Relaxed structures: Ti2Si3C5

In Ti2Si3C5, every Ti atom was replaced by Nb or Ta. Each began in the structure of Ti2Si3C5, and the atoms and the lattice relaxed within its symmetry.

Nb2Si3C5 (P3m1), held on the lattice of Ti2Si3C5, relaxed in PBE (GPAW):
{"group": "P3m1", "cell": {"a": 3.186, "c": 13.196}, "sites": [["C", "1a", 0, 0, 0.1475], ["C", "1a", 0, 0, 0.7432], ["C", "1b", "1/3", "2/3", 0.5565], ["C", "1b", "1/3", "2/3", 0.9264], ["C", "1c", "2/3", "1/3", 0.3733], ["Nb", "1a", 0, 0, 0.9935], ["Nb", "1c", "2/3", "1/3", 0.212], ["Si", "1a", 0, 0, 0.5992], ["Si", "1b", "1/3", "2/3", 0.4122], ["Si", "1b", "1/3", "2/3", 0.7861]]}
